Computed properties of HfTa3Mo4 (P4/mmm)

The starting structure is a calculated one from the Alexandria database (agm006073331).

Method
VASP relaxed the cell in r2SCAN, with PBE PAW potentials (Mo_sv, Hf_pv, Ta_pv), a 500 eV cutoff, Gaussian smearing of 0.1 eV. A copy was also relaxed with PBEsol (VASP) and the machine-learned potential PET-OMat-S.

Computing times, on virtual CPUs of a shared AMD EPYC server
Method | k-points | One run
r2SCAN (VASP) | 8×8×6 | not given
r2SCAN (GPAW) | 8×8×6 | 2.6 min on 8 CPUs
PBEsol (VASP) | 8×8×6 | not given
TPSS (VASP) | 8×8×6 | not given
PET-OMat-S | n/a | under 1 s on 1 CPU
PBEsol+DMFT (w2dynamics) | 8×8×6 | not given
One run is the wall time to compute the 8-atom cell from scratch, at fixed geometry with those k-points, plus any analysis of its bands, orbitals and charges, which differs between methods. DMFT's k-points and times are for primitive cells, which can have fewer atoms, and one run covers its bands and all the iterations of its loop.

The density of states is a broadened average over interpolated bands, and can be 20% or more from the value at the Fermi level itself.

Structure
data_HfTa3Mo4
_symmetry_space_group_name_H-M 'P4/mmm'
_symmetry_Int_Tables_number 123
_cell_length_a 4.577
_cell_length_b 4.577
_cell_length_c 6.491
_cell_angle_alpha 90
_cell_angle_beta 90
_cell_angle_gamma 90
loop_
_atom_site_label
_atom_site_fract_x
_atom_site_fract_y
_atom_site_fract_z
Mo1 0 0.5 0.2544
Hf1 0 0 0
Ta1 0 0 0.5
Ta2 0.5 0.5 0
Ta3 0.5 0.5 0.5

Stability
At 0 K, PET-OMat-S finds no imaginary vibration in a supercell of 64 atoms.

Properties
Property | r2SCAN | PBEsol | PET-OMat-S
Formation energy (eV/atom) | −0.129 | −0.135 | −0.133
Volume per atom (Å³) | 17.00 | 16.62 | 17.15
Bulk modulus (GPa) | n/a | n/a | 203
Density of states at E_F (states/eV per atom) | 0.94 | 0.91 | n/a

It has no band gap in r2SCAN, and the states at the Fermi level are mainly Mo d. Dynamical mean-field theory (PBEsol+DMFT in w2dynamics; U = 3.2 eV and J = 0.53 eV on Mo d) describes the paramagnet at 600 K. Such results depend on U and J. The paramagnet is a Fermi liquid. It has a mass enhancement of 1.1 and no large unscreened d moment.